Relaxed structures: HfTiSe4

In HfTiSe4, every Ti atom was replaced by V, Zr or Sn. Each began in the structure of HfTiSe4, and the atoms and the lattice relaxed within its symmetry.

HfZrSe4 (Cmmm), unstable to distortion according to a learned potential, relaxed in PBEsol (VASP):
{"group": "Cmmm", "cell": {"a": 9.027, "b": 9.035, "c": 3.763}, "sites": [["Hf", "2b", 0, 0.5, 0], ["Se", "4g", 0.2025, 0, 0], ["Se", "4j", 0, 0.301, 0.5], ["Zr", "2d", 0, 0, 0.5]]}

HfSnSe4 (Cmmm), unstable to distortion according to a learned potential, relaxed in PBEsol (VASP):
{"group": "Cmmm", "cell": {"a": 8.878, "b": 9.051, "c": 3.922}, "sites": [["Hf", "2b", 0, 0.5, 0], ["Se", "4g", 0.2009, 0, 0], ["Se", "4j", 0, 0.3083, 0.5], ["Sn", "2d", 0, 0, 0.5]]}

HfZrSe4 (Cmmm), held on the lattice of HfTiSe4, relaxed in PBEsol (VASP):
{"group": "Cmmm", "cell": {"a": 8.802, "b": 8.891, "c": 3.62}, "sites": [["Hf", "2b", 0, 0.5, 0], ["Se", "4g", 0.2063, 0, 0], ["Se", "4j", 0, 0.2967, 0.5], ["Zr", "2d", 0, 0, 0.5]]}
